Relaxed structures: Mn2PtNi5

One point defect at a time was put into Mn2PtNi5: Mn vacancy; Pt-on-Mn antisite; Pt vacancy. The perfect cell has 32 atoms. Its lattice was held, and the atoms relaxed.

Mn2PtNi5 (Pbam), spin-polarized, relaxed in PBEsol:
{"group": "Pbam", "cell": {"a": 5.069, "b": 10.127, "c": 3.566}, "sites": [["Mn", "4g", 0.2432, 0.8704, 0], ["Ni", "2b", 0, 0, 0.5], ["Ni", "4g", 0.2429, 0.1282, 0], ["Ni", "4h", 0.0017, 0.7526, 0.5], ["Pt", "2d", 0, 0.5, 0.5]]}

A neutral Mn vacancy in Mn2PtNi5 (Pbam), 32-atom cell, spin-polarized, relaxed in PBEsol:
31
Lattice="-5.0686 0 3.5659 5.0686 0 3.5659 0 10.1273 0" pbc="T T T"
Ni 0.06 2.467 1.739
Pt -2.587 0.047 1.85
Ni -0.02 0.002 1.77
Ni -2.503 2.554 1.794
Pt 0.011 5.047 1.772
Ni -2.522 5.061 1.786
Ni -0.028 7.623 1.777
Ni 2.513 7.583 1.777
Ni -1.206 1.304 3.566
Mn 1.25 1.306 3.566
Ni 3.851 1.286 3.566
Ni -3.737 3.724 3.566
Mn -1.258 3.725 3.566
Mn 3.777 3.73 3.566
Ni 1.319 3.752 3.566
Mn -3.765 6.372 3.566
Ni -1.297 6.36 3.566
Mn 1.295 6.38 3.566
Ni 3.761 6.372 3.566
Ni -3.877 8.834 3.566
Mn -1.244 8.833 3.566
Ni 1.215 8.852 3.566
Mn 3.767 8.871 3.566
Pt -2.587 0.047 5.282
Ni -2.503 2.554 5.338
Ni -2.522 5.061 5.346
Ni -0.02 0.002 5.362
Ni 0.06 2.467 5.393
Pt 0.011 5.047 5.359
Ni -0.028 7.623 5.354
Ni 2.513 7.583 5.355

A neutral Mn vacancy in Mn2PtNi5 (Pbam), 32-atom cell, spin-polarized, relaxed in r2SCAN:
31
Lattice="-5.1357 0 3.6139 5.1357 0 3.6139 0 10.2585 0" pbc="T T T"
Ni 0.049 2.49 1.742
Ni -0.021 0.01 1.779
Ni -2.562 2.579 1.832
Ni -2.553 5.126 1.811
Pt 0.015 5.111 1.793
Ni -2.57 7.686 1.815
Ni -0.008 7.72 1.797
Pt -2.635 0.06 1.899
Ni -1.227 1.321 3.614
Mn 1.257 1.323 3.614
Ni 3.891 1.294 3.614
Ni -3.797 3.761 3.614
Mn -1.278 3.782 3.614
Ni 1.327 3.802 3.614
Mn 3.809 3.784 3.614
Ni -1.296 6.437 3.614
Mn -3.797 6.452 3.614
Mn 1.325 6.465 3.614
Ni 3.821 6.452 3.614
Mn -1.244 8.938 3.614
Ni -3.93 8.954 3.614
Ni 1.24 8.978 3.614
Mn 3.81 8.982 3.614
Pt -2.635 0.06 5.329
Ni -0.021 0.01 5.449
Ni -2.562 2.579 5.396
Ni -2.553 5.126 5.417
Pt 0.015 5.111 5.435
Ni -2.57 7.686 5.413
Ni -0.008 7.72 5.431
Ni 0.049 2.49 5.486

A neutral Pt-on-Mn antisite in Mn2PtNi5 (Pbam), 32-atom cell, spin-polarized, relaxed in PBEsol:
32
Lattice="-5.0686 0 3.5659 5.0686 0 3.5659 0 10.1273 0" pbc="T T T"
Ni -0.019 2.524 1.81
Ni 2.537 2.569 1.796
Pt -0.004 5.072 1.784
Ni 2.531 5.072 1.784
Ni -0.001 7.616 1.783
Ni 2.533 7.558 1.783
Ni 0.012 10.109 1.8
Pt 2.563 10.095 1.813
Pt -3.849 1.327 3.566
Ni -1.234 1.284 3.566
Mn 1.228 1.312 3.566
Ni 3.804 1.316 3.566
Ni -3.766 3.807 3.566
Mn -1.304 3.765 3.566
Ni 1.296 3.778 3.566
Mn 3.75 3.772 3.566
Mn -3.766 6.381 3.566
Ni -1.301 6.36 3.566
Mn 1.304 6.372 3.566
Ni 3.764 6.357 3.566
Ni -3.818 8.825 3.566
Mn -1.219 8.8 3.566
Ni 1.238 8.81 3.566
Mn 3.848 8.792 3.566
Ni -0.019 2.524 5.322
Ni 2.537 2.569 5.336
Pt -0.004 5.072 5.347
Ni 2.531 5.072 5.348
Ni -0.001 7.616 5.349
Ni 2.533 7.558 5.349
Ni 0.012 10.109 5.331
Pt 2.563 10.095 5.319

A neutral Pt-on-Mn antisite in Mn2PtNi5 (Pbam), 32-atom cell, spin-polarized, relaxed in r2SCAN:
32
Lattice="-5.1357 0 3.6139 5.1357 0 3.6139 0 10.2585 0" pbc="T T T"
Ni -0.034 2.549 1.815
Ni 2.542 2.592 1.807
Ni -2.573 5.135 1.81
Pt -0.002 5.136 1.804
Ni 2.563 5.135 1.804
Ni -2.547 7.664 1.807
Ni 0.024 7.712 1.808
Pt -2.544 10.236 1.79
Ni 0.015 10.246 1.808
Pt 2.592 10.236 1.824
Pt -3.92 1.345 3.614
Ni -1.269 1.307 3.614
Mn 1.23 1.326 3.614
Ni 3.85 1.328 3.614
Ni -3.83 3.832 3.614
Mn -1.329 3.824 3.614
Ni 1.297 3.823 3.614
Mn 3.779 3.828 3.614
Ni -1.297 6.441 3.614
Ni 3.822 6.435 3.614
Mn -3.8 6.466 3.614
Mn 1.335 6.452 3.614
Mn -1.219 8.912 3.614
Ni 1.27 8.934 3.614
Mn 3.907 8.9 3.614
Ni -3.861 8.96 3.614
Ni -0.034 2.549 5.413
Ni 2.542 2.592 5.421
Pt -0.002 5.136 5.424
Ni -2.547 7.664 5.421
Ni 0.024 7.712 5.42
Ni 0.015 10.246 5.42

A neutral Pt vacancy in Mn2PtNi5 (Pbam), 32-atom cell, spin-polarized, relaxed in PBEsol:
{"group": "C2/m", "cell": {"a": 10.137, "b": 7.132, "c": 10.127, "beta": 90.0}, "sites": [["Mn", "8j", 0.1212, 0.2632, 0.3774], ["Mn", "8j", 0.1222, 0.2502, 0.8694], ["Ni", "2a", 0, 0, 0], ["Ni", "2b", 0, 0.5, 0], ["Ni", "4i", 0.0014, 0, 0.7511], ["Ni", "4i", 0.0048, 0.5, 0.749], ["Ni", "4i", 0.2471, 0.5, 0.2543], ["Ni", "4i", 0.2471, 0, 0.2559], ["Ni", "4i", 0.2485, 0.5, 0.5023], ["Ni", "8j", 0.121, 0.251, 0.1304], ["Ni", "8j", 0.1302, 0.2535, 0.6264], ["Pt", "2c", 0, 0, 0.5], ["Pt", "4i", 0.2497, 0, 0.0005]]}

A neutral Pt vacancy in Mn2PtNi5 (Pbam), 32-atom cell, spin-polarized, relaxed in r2SCAN:
{"group": "C2/m", "cell": {"a": 10.271, "b": 7.228, "c": 10.258, "beta": 90.0}, "sites": [["Mn", "8j", 0.1216, 0.2495, 0.8701], ["Mn", "8j", 0.1221, 0.2612, 0.3755], ["Ni", "2a", 0, 0, 0], ["Ni", "2b", 0, 0.5, 0], ["Ni", "4i", 0.0001, 0, 0.7509], ["Ni", "4i", 0.0045, 0.5, 0.7499], ["Ni", "4i", 0.2474, 0, 0.255], ["Ni", "4i", 0.2492, 0.5, 0.5036], ["Ni", "4i", 0.2495, 0.5, 0.255], ["Ni", "8j", 0.1219, 0.2511, 0.1298], ["Ni", "8j", 0.1303, 0.2551, 0.6264], ["Pt", "2c", 0, 0, 0.5], ["Pt", "4i", 0.2497, 0, 0.0005]]}
